Cs2CaMgI5Br (I4mm)

This crystal was modelled from Cs2CaMgBr6 (Fm-3m) by replacing 83.3% of the Br by I in an ordered pattern.

Our DFT code relaxed the cell in r2SCAN, with our DFT code's soft PAW datasets, plane waves to 500 eV, Gaussian smearing of 0.02 eV. A copy was also relaxed with PBEsol (our DFT code) and the machine-learned potential PET-OMAD-S.

Computing times, on virtual CPUs of a shared Intel Xeon server
Method | k-points | One run
r2SCAN (our DFT code) | 4×4×4 | 2.2 min on 2 CPUs
PBEsol (our DFT code) | 4×4×4 | 2.2 min on 1 CPU
HSE06 (Quantum ESPRESSO) | 2×2×2 | not given
HSE03 (our DFT code) | 2×2×2 | 3.4 min on 1 CPU
PET-OMAD-S | n/a | under 1 s on 1 CPU
One run is the wall time to compute the 10-atom cell from scratch, at fixed geometry with those k-points, plus any analysis of its bands, orbitals and charges, which differs between methods.

Spin-orbit coupling is left out of the properties listed below, though the crystal holds I. The formation energy's elemental references include the Br2 molecule and the I2 molecule.

Tetragonal, I4mm (No. 107), with a = 8.539 Å, c = 11.498 Å
Mg 2a (0, 0, 0.5084)
Ca 2a (0, 0, 0.9885)
I 8c (0.257, 0.257, 0.0019), 2a (0, 0, 0.2568)
Br 2a (0, 0, 0.7392)
Cs 4b (0, 1/2, 0.2498)

Ca has 1 Br at 2.87 and 5 I at 3.09 to 3.10 Å; Mg has 1 Br at 2.65 and 5 I at 2.89 to 2.94 Å.

Property | r2SCAN | PBEsol | PET-OMAD-S
Band gap (eV) | 3.43 | 2.78 | n/a
Formation energy (eV/atom) | −1.844 | −1.665 | −1.619
Volume per atom (Å³) | 41.91 | 40.16 | 40.06
Harmonic-mean electron mass (m_e) | 0.328 | 0.297 | n/a
Mean electronic permittivity | 3.37 | 3.77 | n/a

In r2SCAN the gap is direct; the valence edge is mainly I p.

At 0 K, r2SCAN finds a vibration that is very soft or unstable.